Computed properties of ZrNiZn3 (P21/m)

The starting structure is a calculated one from the Alexandria database (agm005869387).

We optimised the atoms and lattice with plane-wave r2SCAN in our DFT code, keeping the symmetry. We then ran the hybrid HSE06 (our DFT code) on the result. For comparison we relaxed it with PBEsol (our DFT code) and the machine-learned potential PET-OMat-S.

Computing times, on virtual CPUs of a shared AMD EPYC server
Method | k-points | One run
r2SCAN (our DFT code) | 8×6×5 | 2.3 min on 1 CPU
r2SCAN (VASP) | 8×6×5 | not given
PBEsol (our DFT code) | 8×6×5 | 95 s on 1 CPU
r2SCAN+rVV10 (our DFT code) | 8×6×5 | 1.9 min on 4 CPUs
HSE06 (our DFT code) | 8×6×5 | 3.5 min on 8 CPUs
PET-OMat-S | n/a | under 1 s on 1 CPU
One run is the wall time to compute the 10-atom cell from scratch, at fixed geometry with those k-points, plus any analysis of its bands, orbitals and charges, which differs between methods.

The properties listed below are for a state with no moment on Ni. HSE06 tends to make a metal's bands too wide and its moments too large, so a GGA is often nearer to measurement. The density of states is a broadened average over interpolated bands, and can be 20% or more from the value at the Fermi level itself.

data_ZrNiZn3
_symmetry_space_group_name_H-M 'P21/m'
_symmetry_Int_Tables_number 11
_cell_length_a 5.96
_cell_length_b 3.997
_cell_length_c 6.433
_cell_angle_alpha 90
_cell_angle_beta 104.44
_cell_angle_gamma 90
loop_
_atom_site_label
_atom_site_fract_x
_atom_site_fract_y
_atom_site_fract_z
Ni1 0.1796 0.75 0.5426
Zn1 0.6411 0.25 0.0474
Zn2 0.4932 0.25 0.6313
Zn3 0.1499 0.25 0.7674
Zr1 0.1639 0.25 0.2223

Property | r2SCAN | HSE06 | PBEsol | PET-OMat-S
Formation energy (eV/atom) | −0.267 | n/a | −0.267 | −0.250
Volume per atom (Å³) | 14.84 | n/a | 14.57 | 15.33
Bulk modulus (GPa) | n/a | n/a | 126 | 106
Density of states at E_F (states/eV per atom) | 0.53 | 0.44 | 0.56 | n/a
Shear modulus (GPa) | n/a | n/a | 45 | 35
Debye temperature from elasticity (K) | n/a | n/a | 328 | 292
Highest phonon at Γ (cm⁻¹) | n/a | n/a | 257 | 244

It has no band gap in r2SCAN, and the states at the Fermi level are mainly Zr d and Ni d. It has none in HSE06 either.

At 0 K, PBEsol finds no imaginary vibration at the zone centre.